Relaxed structures: CsI3

Films of CsI3 with (001) faces were cut to different thicknesses. Each has the bulk's composition, and bare surfaces. The in-plane lattice was held at the bulk's, and all atoms relaxed.

CsI3 (Pnma), relaxed in r2SCAN (VASP):
{"group": "Pnma", "cell": {"a": 11.137, "b": 6.973, "c": 10.3}, "sites": [["Cs", "4c", 0.176, 0.75, 0.5328], ["I", "4c", 0.0677, 0.25, 0.7625], ["I", "4c", 0.1272, 0.75, 0.0528], ["I", "4c", 0.1655, 0.25, 0.3635]]}

The (001) surface of CsI3 (Pnma), 5.0 Å film, relaxed in r2SCAN (VASP):
8
Lattice="11.1355 0 0 0 6.9722 0 0 0 17.8908" pbc="T T F"
I 6.14 1.743 6.431
I 9.597 5.229 7.741
I 3.958 1.743 8.264
Cs 2.283 5.229 8.695
Cs 8.852 1.743 9.195
I 7.177 5.229 9.626
I 1.538 1.743 10.15
I 4.996 5.229 11.46

The (001) surface of CsI3 (Pnma), 5.0 Å film, relaxed in PBEsol (GPAW):
8
Lattice="10.8354 0 0 0 6.7964 0 0 0 17.8908" pbc="T T F"
I 6.027 1.699 6.44
I 9.33 5.097 7.71
I 3.865 1.699 8.293
Cs 2.217 5.097 8.703
Cs 8.618 1.699 9.188
I 6.97 5.097 9.598
I 1.506 1.699 10.181
I 4.809 5.097 11.45

The (001) surface of CsI3 (Pnma), 10.1 Å film, relaxed in r2SCAN (VASP):
16
Lattice="11.1355 0 0 0 6.9722 0 0 0 22.938" pbc="T T F"
I 6.343 1.743 6.455
I 9.366 5.229 7.487
I 4.141 1.743 8.225
Cs 2.082 5.229 8.642
Cs 8.977 1.743 9.409
I 7.07 5.229 9.406
I 1.677 1.743 10.1
I 4.886 5.229 11.336
I 10.454 5.229 11.602
I 7.244 1.743 12.838
Cs 3.41 1.743 13.529
I 1.502 5.229 13.532
Cs 7.65 5.229 14.296
I 9.709 1.743 14.713
I 3.799 5.229 15.452
I 0.775 1.743 16.483

The (001) surface of CsI3 (Pnma), 15.1 Å film, relaxed in r2SCAN (VASP):
24
Lattice="11.1355 0 0 0 6.9722 0 0 0 27.9853" pbc="T T F"
I 6.217 1.743 6.4
I 9.352 5.229 7.347
I 4.059 1.743 8.226
Cs 2.038 5.229 8.719
Cs 8.983 1.743 9.226
I 7.089 5.229 9.304
I 1.638 1.743 10.158
I 4.96 5.229 11.294
I 10.275 5.229 11.55
I 7.413 1.743 12.703
I 1.362 5.229 13.38
Cs 3.567 1.743 13.506
Cs 7.569 5.229 14.479
I 9.773 1.743 14.605
I 3.722 5.229 15.282
I 0.86 1.743 16.435
I 6.176 1.743 16.692
I 9.497 5.229 17.827
I 4.046 1.743 18.682
Cs 2.152 5.229 18.759
Cs 9.097 1.743 19.266
I 7.076 5.229 19.759
I 1.784 1.743 20.638
I 4.918 5.229 21.585

The (001) surface of CsI3 (Pnma), 15.1 Å film, relaxed in PBEsol (GPAW):
24
Lattice="10.8354 0 0 0 6.7964 0 0 0 27.9853" pbc="T T F"
I 6.108 1.699 6.533
I 9.115 5.097 7.435
I 3.958 1.699 8.374
Cs 1.98 5.097 8.811
Cs 8.756 1.699 9.292
I 6.902 5.097 9.414
I 1.594 1.699 10.286
I 4.78 5.097 11.396
I 9.954 5.097 11.527
I 7.193 1.699 12.696
I 1.334 5.097 13.363
Cs 3.469 1.699 13.555
Cs 7.366 5.097 14.431
I 9.501 1.699 14.623
I 3.642 5.097 15.289
I 0.881 1.699 16.459
I 6.055 1.699 16.59
I 9.241 5.097 17.7
I 3.933 1.699 18.572
Cs 2.079 5.097 18.693
Cs 8.855 1.699 19.174
I 6.878 5.097 19.611
I 1.72 1.699 20.55
I 4.728 5.097 21.452
